CsRbPbBrI3 (Imm2)

This crystal was derived from Cs2PbBrI3 (Immm) by replacing 50% of the Cs by Rb in an ordered pattern.

Method
r2SCAN: meta-GGA DFT (our DFT code), gave the structure
HSE06: hybrid DFT (our DFT code), at the r2SCAN geometry
PBEsol: plane-wave DFT (our DFT code), relaxed for itself

Computing times, on virtual CPUs of a shared AMD EPYC server
Method | k-points | One run
r2SCAN (our DFT code) | 5×5×5 | 1.7 min on 1 CPU
PBEsol (our DFT code) | 5×5×5 | 61 s on 1 CPU
r2SCAN+SOC (our DFT code) | 5×5×5 | 2.3 min on 2 CPUs
TASK (GPAW) | 5×5×5 | not given
HSE06 (our DFT code) | 3×3×3 | 42 s on 2 CPUs
PBE0 (our DFT code) | 3×3×3 | 53 s on 2 CPUs
One run is the wall time to compute the 7-atom cell from scratch, at fixed geometry with those k-points, plus any analysis of its bands, orbitals and charges, which differs between methods.

A machine-learned potential finds that this structure, once disturbed, distorts and gains at least 15 meV per atom. Spin-orbit coupling is left out of the properties listed below, though the crystal holds I and Pb. The formation energy's elemental references include the Br2 molecule and the I2 molecule.

Properties
Property | r2SCAN | HSE06 | PBEsol
Band gap (eV) | 2.25 | 2.47 | 1.78
Formation energy (eV/atom) | −1.523 | n/a | −1.353
Volume per atom (Å³) | 50.46 | n/a | 48.34
Harmonic-mean electron mass (m_e) | 0.222 | n/a | 0.203
Harmonic-mean hole mass (m_e) | 0.32 | n/a | 0.26
Mean electronic permittivity | 3.73 | n/a | 4.28

In r2SCAN the gap is direct; the valence edge is mainly I p, Pb s and Br p; the conduction edge is mainly Pb p.

Stability
At 0 K, r2SCAN finds a vibration that is very soft or unstable.

Structure
The crystal is orthorhombic (Imm2). Its primitive cell in POSCAR format:
CsRbPbBrI3
1.0
0 -5.9108 0
-6.2507 0 0
3.1253 2.9554 -9.5595
Br I Rb Cs Pb
1 3 1 1 1
Direct
0.4998 0.9998 0.9997
0.0054 0.5054 0.0108
0.8294 0.8294 0.6589
0.1659 0.1659 0.3317
0.6372 0.6372 0.2744
0.3632 0.3632 0.7265
0.999 0.999 0.9981

Cs has 7 I at 3.77 to 4.35 Å; Rb has 7 I at 3.68 to 4.34 Å; Pb has 2 Br at 2.96 and 4 I at 3.13 to 3.24 Å.